Relaxed structures: LaAu6Si2

Biaxial strain was applied to LaAu6Si2 in the (001) plane. Positive strain is tensile. Indices refer to the conventional cell of the ordered crystal (P4/mmm). The atoms and the rest of the lattice relaxed, so that the only stress is the imposed one.

LaAu6Si2 (P4/mmm), relaxed in r2SCAN:
{"group": "P4/mmm", "cell": {"a": 4.443, "c": 8.546}, "sites": [["Au", "1b", 0, 0, 0.5], ["Au", "1d", 0.5, 0.5, 0.5], ["Au", "4i", 0, 0.5, 0.2785], ["La", "1a", 0, 0, 0], ["Si", "2h", 0.5, 0.5, 0.1404]]}

LaAu6Si2 (P4/mmm), relaxed in r2SCAN+rVV10:
{"group": "P4/mmm", "cell": {"a": 4.398, "c": 8.583}, "sites": [["Au", "1b", 0, 0, 0.5], ["Au", "1d", 0.5, 0.5, 0.5], ["Au", "4i", 0, 0.5, 0.2793], ["La", "1a", 0, 0, 0], ["Si", "2h", 0.5, 0.5, 0.1386]]}

LaAu6Si2 (P4/mmm), relaxed in HSE06:
{"group": "P4/mmm", "cell": {"a": 4.381, "c": 8.743}, "sites": [["Au", "1b", 0, 0, 0.5], ["Au", "1d", 0.5, 0.5, 0.5], ["Au", "4i", 0, 0.5, 0.2783], ["La", "1a", 0, 0, 0], ["Si", "2h", 0.5, 0.5, 0.1363]]}

LaAu6Si2 (P4/mmm), -1.6% biaxial strain in the (001) plane, relaxed in r2SCAN:
{"group": "P4/mmm", "cell": {"a": 4.372, "c": 8.777}, "sites": [["Au", "1b", 0, 0, 0.5], ["Au", "1d", 0.5, 0.5, 0.5], ["Au", "4i", 0, 0.5, 0.2775], ["La", "1a", 0, 0, 0], ["Si", "2h", 0.5, 0.5, 0.1358]]}

LaAu6Si2 (P4/mmm), -1.6% biaxial strain in the (001) plane, relaxed in PBEsol:
{"group": "P4/mmm", "cell": {"a": 4.247, "c": 8.968}, "sites": [["Au", "1b", 0, 0, 0.5], ["Au", "1d", 0.5, 0.5, 0.5], ["Au", "4i", 0, 0.5, 0.2783], ["La", "1a", 0, 0, 0], ["Si", "2h", 0.5, 0.5, 0.1314]]}

LaAu6Si2 (P4/mmm), -1.6% biaxial strain in the (001) plane, relaxed in r2SCAN+rVV10:
{"group": "P4/mmm", "cell": {"a": 4.328, "c": 8.813}, "sites": [["Au", "1b", 0, 0, 0.5], ["Au", "1d", 0.5, 0.5, 0.5], ["Au", "4i", 0, 0.5, 0.2782], ["La", "1a", 0, 0, 0], ["Si", "2h", 0.5, 0.5, 0.1343]]}

LaAu6Si2 (P4/mmm), -1.6% biaxial strain in the (001) plane, relaxed in HSE06:
{"group": "P4/mmm", "cell": {"a": 4.311, "c": 8.965}, "sites": [["Au", "1b", 0, 0, 0.5], ["Au", "1d", 0.5, 0.5, 0.5], ["Au", "4i", 0, 0.5, 0.2772], ["La", "1a", 0, 0, 0], ["Si", "2h", 0.5, 0.5, 0.1321]]}

LaAu6Si2 (P4/mmm), -0.8% biaxial strain in the (001) plane, relaxed in r2SCAN:
{"group": "P4/mmm", "cell": {"a": 4.407, "c": 8.659}, "sites": [["Au", "1b", 0, 0, 0.5], ["Au", "1d", 0.5, 0.5, 0.5], ["Au", "4i", 0, 0.5, 0.278], ["La", "1a", 0, 0, 0], ["Si", "2h", 0.5, 0.5, 0.1381]]}

LaAu6Si2 (P4/mmm), -0.8% biaxial strain in the (001) plane, relaxed in PBEsol:
{"group": "P4/mmm", "cell": {"a": 4.281, "c": 8.869}, "sites": [["Au", "1b", 0, 0, 0.5], ["Au", "1d", 0.5, 0.5, 0.5], ["Au", "4i", 0, 0.5, 0.2787], ["La", "1a", 0, 0, 0], ["Si", "2h", 0.5, 0.5, 0.1332]]}

LaAu6Si2 (P4/mmm), -0.8% biaxial strain in the (001) plane, relaxed in r2SCAN+rVV10:
{"group": "P4/mmm", "cell": {"a": 4.364, "c": 8.696}, "sites": [["Au", "1b", 0, 0, 0.5], ["Au", "1d", 0.5, 0.5, 0.5], ["Au", "4i", 0, 0.5, 0.2787], ["La", "1a", 0, 0, 0], ["Si", "2h", 0.5, 0.5, 0.1364]]}

LaAu6Si2 (P4/mmm), -0.8% biaxial strain in the (001) plane, relaxed in HSE06:
{"group": "P4/mmm", "cell": {"a": 4.346, "c": 8.856}, "sites": [["Au", "1b", 0, 0, 0.5], ["Au", "1d", 0.5, 0.5, 0.5], ["Au", "4i", 0, 0.5, 0.2778], ["La", "1a", 0, 0, 0], ["Si", "2h", 0.5, 0.5, 0.1342]]}

LaAu6Si2 (P4/mmm), +0.8% biaxial strain in the (001) plane, relaxed in r2SCAN:
{"group": "P4/mmm", "cell": {"a": 4.478, "c": 8.445}, "sites": [["Au", "1b", 0, 0, 0.5], ["Au", "1d", 0.5, 0.5, 0.5], ["Au", "4i", 0, 0.5, 0.2789], ["La", "1a", 0, 0, 0], ["Si", "2h", 0.5, 0.5, 0.1427]]}

LaAu6Si2 (P4/mmm), +0.8% biaxial strain in the (001) plane, relaxed in PBEsol:
{"group": "P4/mmm", "cell": {"a": 4.35, "c": 8.653}, "sites": [["Au", "1b", 0, 0, 0.5], ["Au", "1d", 0.5, 0.5, 0.5], ["Au", "4i", 0, 0.5, 0.2795], ["La", "1a", 0, 0, 0], ["Si", "2h", 0.5, 0.5, 0.137]]}

LaAu6Si2 (P4/mmm), +0.8% biaxial strain in the (001) plane, relaxed in r2SCAN+rVV10:
{"group": "P4/mmm", "cell": {"a": 4.434, "c": 8.474}, "sites": [["Au", "1b", 0, 0, 0.5], ["Au", "1d", 0.5, 0.5, 0.5], ["Au", "4i", 0, 0.5, 0.2798], ["La", "1a", 0, 0, 0], ["Si", "2h", 0.5, 0.5, 0.1409]]}

LaAu6Si2 (P4/mmm), +0.8% biaxial strain in the (001) plane, relaxed in HSE06:
{"group": "P4/mmm", "cell": {"a": 4.416, "c": 8.631}, "sites": [["Au", "1b", 0, 0, 0.5], ["Au", "1d", 0.5, 0.5, 0.5], ["Au", "4i", 0, 0.5, 0.2788], ["La", "1a", 0, 0, 0], ["Si", "2h", 0.5, 0.5, 0.1383]]}

LaAu6Si2 (P4/mmm), +1.6% biaxial strain in the (001) plane, relaxed in r2SCAN:
{"group": "P4/mmm", "cell": {"a": 4.514, "c": 8.349}, "sites": [["Au", "1b", 0, 0, 0.5], ["Au", "1d", 0.5, 0.5, 0.5], ["Au", "4i", 0, 0.5, 0.2793], ["La", "1a", 0, 0, 0], ["Si", "2h", 0.5, 0.5, 0.145]]}

LaAu6Si2 (P4/mmm), +1.6% biaxial strain in the (001) plane, relaxed in PBEsol:
{"group": "P4/mmm", "cell": {"a": 4.385, "c": 8.538}, "sites": [["Au", "1b", 0, 0, 0.5], ["Au", "1d", 0.5, 0.5, 0.5], ["Au", "4i", 0, 0.5, 0.2802], ["La", "1a", 0, 0, 0], ["Si", "2h", 0.5, 0.5, 0.1392]]}

LaAu6Si2 (P4/mmm), +1.6% biaxial strain in the (001) plane, relaxed in r2SCAN+rVV10:
{"group": "P4/mmm", "cell": {"a": 4.469, "c": 8.373}, "sites": [["Au", "1b", 0, 0, 0.5], ["Au", "1d", 0.5, 0.5, 0.5], ["Au", "4i", 0, 0.5, 0.2802], ["La", "1a", 0, 0, 0], ["Si", "2h", 0.5, 0.5, 0.1432]]}

LaAu6Si2 (P4/mmm), +1.6% biaxial strain in the (001) plane, relaxed in HSE06:
{"group": "P4/mmm", "cell": {"a": 4.452, "c": 8.532}, "sites": [["Au", "1b", 0, 0, 0.5], ["Au", "1d", 0.5, 0.5, 0.5], ["Au", "4i", 0, 0.5, 0.2794], ["La", "1a", 0, 0, 0], ["Si", "2h", 0.5, 0.5, 0.1405]]}

LaAu6Si2 (P4/mmm), +1.6% biaxial strain in the (001) plane, other dimensions held, relaxed in r2SCAN:
{"group": "P4/mmm", "cell": {"a": 4.514, "c": 8.548}, "sites": [["Au", "1b", 0, 0, 0.5], ["Au", "1d", 0.5, 0.5, 0.5], ["Au", "4i", 0, 0.5, 0.2782], ["La", "1a", 0, 0, 0], ["Si", "2h", 0.5, 0.5, 0.1435]]}

LaAu6Si2 (P4/mmm), +1.6% biaxial strain in the (001) plane, other dimensions held, relaxed in PBEsol:
{"group": "P4/mmm", "cell": {"a": 4.385, "c": 8.764}, "sites": [["Au", "1b", 0, 0, 0.5], ["Au", "1d", 0.5, 0.5, 0.5], ["Au", "4i", 0, 0.5, 0.2794], ["La", "1a", 0, 0, 0], ["Si", "2h", 0.5, 0.5, 0.1376]]}

LaAu6Si2 (P4/mmm), +1.6% biaxial strain in the (001) plane, other dimensions held, relaxed in r2SCAN+rVV10:
{"group": "P4/mmm", "cell": {"a": 4.469, "c": 8.579}, "sites": [["Au", "1b", 0, 0, 0.5], ["Au", "1d", 0.5, 0.5, 0.5], ["Au", "4i", 0, 0.5, 0.2794], ["La", "1a", 0, 0, 0], ["Si", "2h", 0.5, 0.5, 0.1416]]}

LaAu6Si2 (P4/mmm), +1.6% biaxial strain in the (001) plane, other dimensions held, relaxed in HSE06:
{"group": "P4/mmm", "cell": {"a": 4.452, "c": 8.74}, "sites": [["Au", "1b", 0, 0, 0.5], ["Au", "1d", 0.5, 0.5, 0.5], ["Au", "4i", 0, 0.5, 0.2783], ["La", "1a", 0, 0, 0], ["Si", "2h", 0.5, 0.5, 0.1388]]}
